Relaxed structures: BiIn2SbTe6

In BiIn2SbTe6, every Sb atom was replaced by Sc, Ti, Ga or Y. Each began in the structure of BiIn2SbTe6, and the atoms and the lattice relaxed within its symmetry.

BiIn2SbTe6 (Cm), relaxed in r2SCAN+D3(BJ) (VASP):
{"group": "Cm", "cell": {"a": 20.74, "b": 4.29, "c": 7.415, "beta": 97.35}, "sites": [["Bi", "2a", 0.0975, 0.5, 0.1986], ["In", "2a", 0.0943, 0, 0.6982], ["In", "2a", 0.4043, 0, 0.802], ["Sb", "2a", 0.4034, 0.5, 0.3041], ["Te", "2a", 0.0012, 0.5, 0.5151], ["Te", "2a", 0.1733, 0.5, 0.8809], ["Te", "2a", 0.1776, 0, 0.4015], ["Te", "2a", 0.3249, 0, 0.109], ["Te", "2a", 0.3274, 0.5, 0.6097], ["Te", "2a", 0.4961, 0.5, 0.9809]]}

BiIn2SbTe6 (Cm), relaxed in rev-vdW-DF2 (VASP):
{"group": "Cm", "cell": {"a": 20.245, "b": 4.339, "c": 7.468, "beta": 97.72}, "sites": [["Bi", "2a", 0.0986, 0.5, 0.1996], ["In", "2a", 0.0985, 0, 0.6998], ["In", "2a", 0.3999, 0, 0.8011], ["Sb", "2a", 0.4022, 0.5, 0.3023], ["Te", "2a", 0.0014, 0.5, 0.5151], ["Te", "2a", 0.1799, 0.5, 0.886], ["Te", "2a", 0.183, 0, 0.4012], ["Te", "2a", 0.3191, 0, 0.1086], ["Te", "2a", 0.3213, 0.5, 0.6053], ["Te", "2a", 0.4961, 0.5, 0.9809]]}

BiIn2ScTe6 (Cm), relaxed in rev-vdW-DF2 (VASP):
{"group": "Cm", "cell": {"a": 20.443, "b": 4.266, "c": 7.447, "beta": 98.46}, "sites": [["Bi", "2a", 0.0949, 0.5, 0.1972], ["In", "2a", 0.1032, 0, 0.6969], ["In", "2a", 0.3883, 0, 0.8143], ["Sc", "2a", 0.4116, 0.5, 0.2974], ["Te", "2a", 0.1784, 0.5, 0.8914], ["Te", "2a", 0.182, 0, 0.3991], ["Te", "2a", 0.3257, 0, 0.1349], ["Te", "2a", 0.328, 0.5, 0.5857], ["Te", "2a", 0.4904, 0.5, 0.9838], ["Te", "2a", 0.4973, 0, 0.4992]]}

BiIn2TiTe6 (Cm), relaxed in rev-vdW-DF2 (VASP):
{"group": "Cm", "cell": {"a": 20.196, "b": 4.17, "c": 7.445, "beta": 95.67}, "sites": [["Bi", "2a", 0.0978, 0.5, 0.1941], ["In", "2a", 0.1011, 0, 0.6981], ["In", "2a", 0.3971, 0, 0.7993], ["Te", "2a", 0.1816, 0.5, 0.8858], ["Te", "2a", 0.1851, 0, 0.3933], ["Te", "2a", 0.324, 0.5, 0.5775], ["Te", "2a", 0.3313, 0, 0.1436], ["Te", "2a", 0.4871, 0.5, 0.01], ["Te", "2a", 0.4891, 0, 0.4898], ["Ti", "2a", 0.4056, 0.5, 0.3084]]}

BiIn2GaTe6 (Cm), relaxed in rev-vdW-DF2 (VASP):
{"group": "Cm", "cell": {"a": 20.789, "b": 4.279, "c": 7.37, "beta": 94.48}, "sites": [["Bi", "2a", 0.0989, 0.5, 0.2047], ["Ga", "2a", 0.3779, 0.5, 0.2496], ["In", "2a", 0.1029, 0, 0.6874], ["In", "2a", 0.4073, 0, 0.7981], ["Te", "2a", 0.0109, 0.5, 0.557], ["Te", "2a", 0.1781, 0.5, 0.8854], ["Te", "2a", 0.1856, 0, 0.3883], ["Te", "2a", 0.3162, 0, 0.0847], ["Te", "2a", 0.338, 0.5, 0.5859], ["Te", "2a", 0.4842, 0.5, 0.0589]]}

BiIn2YTe6 (Cm), relaxed in rev-vdW-DF2 (VASP):
{"group": "Cm", "cell": {"a": 20.764, "b": 4.311, "c": 7.56, "beta": 99.51}, "sites": [["Bi", "2a", 0.0933, 0.5, 0.1933], ["In", "2a", 0.1083, 0, 0.6891], ["In", "2a", 0.3854, 0, 0.8253], ["Te", "2a", 0.0041, 0.5, 0.5062], ["Te", "2a", 0.1767, 0.5, 0.8937], ["Te", "2a", 0.1812, 0, 0.3917], ["Te", "2a", 0.3196, 0, 0.1284], ["Te", "2a", 0.3277, 0.5, 0.5979], ["Te", "2a", 0.4909, 0.5, 0.9764], ["Y", "2a", 0.4128, 0.5, 0.298]]}

BiIn2YTe6 (Cm), held on the lattice of BiIn2SbTe6, relaxed in r2SCAN+D3(BJ) (VASP):
{"group": "Cm", "cell": {"a": 20.732, "b": 4.29, "c": 7.414, "beta": 97.36}, "sites": [["Bi", "2a", 0.0946, 0.5, 0.1933], ["In", "2a", 0.1026, 0, 0.6981], ["In", "2a", 0.39, 0, 0.8186], ["Te", "2a", 0.0022, 0.5, 0.5079], ["Te", "2a", 0.1753, 0.5, 0.8834], ["Te", "2a", 0.1771, 0, 0.3926], ["Te", "2a", 0.323, 0, 0.1269], ["Te", "2a", 0.3287, 0.5, 0.6081], ["Te", "2a", 0.4942, 0.5, 0.9719], ["Y", "2a", 0.4122, 0.5, 0.2993]]}

BiIn2YTe6 (Cm), held on the lattice of BiIn2SbTe6, relaxed in rev-vdW-DF2 (VASP):
{"group": "Cm", "cell": {"a": 20.245, "b": 4.339, "c": 7.468, "beta": 97.73}, "sites": [["Bi", "2a", 0.0951, 0.5, 0.1957], ["In", "2a", 0.1067, 0, 0.7027], ["In", "2a", 0.3874, 0, 0.8108], ["Te", "2a", 0.0002, 0.5, 0.511], ["Te", "2a", 0.1805, 0.5, 0.8919], ["Te", "2a", 0.1818, 0, 0.3946], ["Te", "2a", 0.3199, 0, 0.1252], ["Te", "2a", 0.3228, 0.5, 0.5984], ["Te", "2a", 0.4938, 0.5, 0.9723], ["Y", "2a", 0.4118, 0.5, 0.2973]]}
